Relaxed structures: W2MoO9

In W2MoO9, every W atom was replaced by Cr, Te or Re. Each began in the structure of W2MoO9, and the atoms and the lattice relaxed within its symmetry.

Cr2MoO9 (Cmmm), unstable to distortion according to a learned potential, relaxed in PBE (VASP):
{"group": "Cmmm", "cell": {"a": 7.024, "b": 12.621, "c": 3.707}, "sites": [["Cr", "4e", 0.25, 0.25, 0], ["Mo", "2b", 0, 0.5, 0], ["O", "2c", 0, 0.5, 0.5], ["O", "4f", 0.25, 0.25, 0.5], ["O", "4i", 0, 0.2197, 0], ["O", "8p", 0.1851, 0.3894, 0]]}

Cr2MoO9 (Cmmm), held on the lattice of W2MoO9, spin-polarized, relaxed in PBE (VASP):
{"group": "Cmmm", "cell": {"a": 7.46, "b": 12.891, "c": 3.829}, "sites": [["Cr", "4e", 0.25, 0.25, 0], ["Mo", "2b", 0, 0.5, 0], ["O", "2c", 0, 0.5, 0.5], ["O", "4f", 0.25, 0.25, 0.5], ["O", "4i", 0, 0.2202, 0], ["O", "8p", 0.1751, 0.3876, 0]]}
